Relaxed structures: IrCoCu2Al6

Shear strain was applied to IrCoCu2Al6 between [0001] and [1-100]. The strain is the decrease of the right angle between them, in hundredths of a radian. Only the atoms relaxed in the strained cells.

IrCoCu2Al6 (P3m1), +2.25% shear strain between [0001] and [1-100], relaxed in r2SCAN (VASP):
{"group": "Cm", "cell": {"a": 7.091, "b": 4.094, "c": 10.038, "beta": 91.29}, "sites": [["Al", "2a", 0.0002, 0, 0.1907], ["Al", "2a", 0.0011, 0, 0.6695], ["Al", "2a", 0.1656, 0.5, 0.8207], ["Al", "2a", 0.1672, 0.5, 0.3261], ["Al", "2a", 0.3319, 0, 0.0225], ["Al", "2a", 0.3345, 0, 0.4727], ["Co", "2a", 0.0004, 0, 0.4337], ["Cu", "2a", 0.1677, 0.5, 0.5738], ["Cu", "2a", 0.4982, 0.5, 0.9182], ["Ir", "2a", 0.1664, 0.5, 0.0722]]}

IrCoCu2Al6 (P3m1), +2.25% shear strain between [0001] and [1-100], relaxed in PBEsol (VASP):
{"group": "Cm", "cell": {"a": 7.086, "b": 4.091, "c": 10.035, "beta": 91.29}, "sites": [["Al", "2a", 0.0001, 0, 0.1908], ["Al", "2a", 0.0012, 0, 0.67], ["Al", "2a", 0.1655, 0.5, 0.8204], ["Al", "2a", 0.1672, 0.5, 0.3259], ["Al", "2a", 0.3319, 0, 0.0211], ["Al", "2a", 0.3345, 0, 0.4734], ["Co", "2a", 0.0004, 0, 0.4339], ["Cu", "2a", 0.168, 0.5, 0.5733], ["Cu", "2a", 0.4981, 0.5, 0.9191], ["Ir", "2a", 0.1664, 0.5, 0.0721]]}

IrCoCu2Al6 (P3m1), +4.5% shear strain between [0001] and [1-100], relaxed in r2SCAN (VASP):
{"group": "Cm", "cell": {"a": 7.093, "b": 4.094, "c": 10.04, "beta": 92.58}, "sites": [["Al", "2a", 0.0004, 0, 0.1907], ["Al", "2a", 0.0025, 0, 0.6694], ["Al", "2a", 0.1642, 0.5, 0.8208], ["Al", "2a", 0.1677, 0.5, 0.3261], ["Al", "2a", 0.3305, 0, 0.0226], ["Al", "2a", 0.3356, 0, 0.4726], ["Co", "2a", 0.0008, 0, 0.4337], ["Cu", "2a", 0.1688, 0.5, 0.5738], ["Cu", "2a", 0.4966, 0.5, 0.9181], ["Ir", "2a", 0.1662, 0.5, 0.0722]]}

IrCoCu2Al6 (P3m1), +4.5% shear strain between [0001] and [1-100], relaxed in PBEsol (VASP):
{"group": "Cm", "cell": {"a": 7.088, "b": 4.091, "c": 10.037, "beta": 92.58}, "sites": [["Al", "2a", 0.0005, 0, 0.1908], ["Al", "2a", 0.0027, 0, 0.6699], ["Al", "2a", 0.1639, 0.5, 0.8205], ["Al", "2a", 0.1676, 0.5, 0.326], ["Al", "2a", 0.3305, 0, 0.0212], ["Al", "2a", 0.3356, 0, 0.4734], ["Co", "2a", 0.0008, 0, 0.4339], ["Cu", "2a", 0.1692, 0.5, 0.5734], ["Cu", "2a", 0.4964, 0.5, 0.9191], ["Ir", "2a", 0.1663, 0.5, 0.0721]]}

IrCoCu2Al6 (P3m1), +6.75% shear strain between [0001] and [1-100], relaxed in r2SCAN (VASP):
{"group": "Cm", "cell": {"a": 7.095, "b": 4.094, "c": 10.043, "beta": 93.87}, "sites": [["Al", "2a", 0.0007, 0, 0.1906], ["Al", "2a", 0.0044, 0, 0.6693], ["Al", "2a", 0.1622, 0.5, 0.8209], ["Al", "2a", 0.168, 0.5, 0.3262], ["Al", "2a", 0.3291, 0, 0.0227], ["Al", "2a", 0.3367, 0, 0.4725], ["Co", "2a", 0.0014, 0, 0.4337], ["Cu", "2a", 0.1701, 0.5, 0.5739], ["Cu", "2a", 0.4949, 0.5, 0.918], ["Ir", "2a", 0.1658, 0.5, 0.0722]]}

IrCoCu2Al6 (P3m1), +6.75% shear strain between [0001] and [1-100], relaxed in PBEsol (VASP):
{"group": "Cm", "cell": {"a": 7.09, "b": 4.091, "c": 10.04, "beta": 93.87}, "sites": [["Al", "2a", 0.0009, 0, 0.1907], ["Al", "2a", 0.0048, 0, 0.6698], ["Al", "2a", 0.1617, 0.5, 0.8206], ["Al", "2a", 0.1679, 0.5, 0.326], ["Al", "2a", 0.3291, 0, 0.0212], ["Al", "2a", 0.3368, 0, 0.4733], ["Co", "2a", 0.0014, 0, 0.4339], ["Cu", "2a", 0.1706, 0.5, 0.5735], ["Cu", "2a", 0.4944, 0.5, 0.919], ["Ir", "2a", 0.1659, 0.5, 0.0721]]}
